AgCd2InS4 (I-42m)

The starting structure is a calculated one from the Alexandria database (agm004872484).

PBEsol: plane-wave DFT (VASP), gave the structure
HSE06: hybrid DFT (VASP), relaxed for itself
PET-MAD-S 1.6+D3(BJ): machine-learned potential, relaxed for itself
r2SCAN: meta-GGA DFT (VASP), relaxed for itself

Computing times, on virtual CPUs of a shared Intel Xeon server
Method | k-points | One run
PBEsol (VASP) | 6×6×6 | 2 min on 1 CPU
r2SCAN (VASP) | 6×6×6 | 3.1 min on 2 CPUs
LMBJ (VASP) | 6×6×6 | 5.1 min on 1 CPU
revM06 (VASP) | 3×3×3 | 2.4 min on 12 CPUs
HSE06 (VASP) | 3×3×3 | 2.9 min on 16 CPUs
PET-MAD-S 1.6+D3(BJ) | n/a | under 1 s on 1 CPU
One run is the wall time to compute the 8-atom cell from scratch, at fixed geometry with those k-points, plus any analysis of its bands, orbitals and charges, which differs between methods. Semilocal runs correct the energies, forces and stresses of HSE06 (VASP) for a coarse k-mesh, and a single run's time leaves them out.

The formation energy's elemental references include the S8 molecule. The HSE06 k-mesh is coarse, which can put its gap about 0.1 eV off.

Tetragonal, I-42m (No. 121), with a = 5.823 Å, c = 11.481 Å
S 8i (0.253, 0.253, 0.1223)
Ag 2a (0, 0, 0)
Cd 4d (0, 1/2, 1/4)
In 2b (0, 0, 1/2)

Cd has 4 S at 2.53 Å; In has 4 S at 2.47 Å; Ag has 4 S at 2.51 Å.

Property | PBEsol | HSE06 | PET-MAD-S 1.6+D3(BJ) | r2SCAN
Band gap (eV) | 0.58 | 1.78 | n/a | 1.10
Formation energy (eV/atom) | −0.525 | −0.646 | −0.736 | −0.687
Volume per atom (Å³) | 24.33 | 25.15 | 24.58 | 25.02
Bulk modulus (GPa) | 62 | n/a | 60 | 60
Harmonic-mean electron mass (m_e) | 0.089 | n/a | n/a | 0.142
Harmonic-mean hole mass (m_e) | 0.25 | n/a | n/a | 0.39
Shear modulus (GPa) | 17 | n/a | 12 | 16

In PBEsol the gap is direct; the valence edge is mainly S p and Ag d; the conduction edge is mainly S s and Cd s. revM06 typically makes a semiconductor's gap 1.3 eV too wide. The hybrid revM06 in the program VASP disagrees on the band gap, giving 3.15 eV. LMBJ in the program VASP disagrees on the harmonic-mean hole mass, giving 0.76 m_e.

At 0 K, PBEsol finds no imaginary vibration at the zone centre.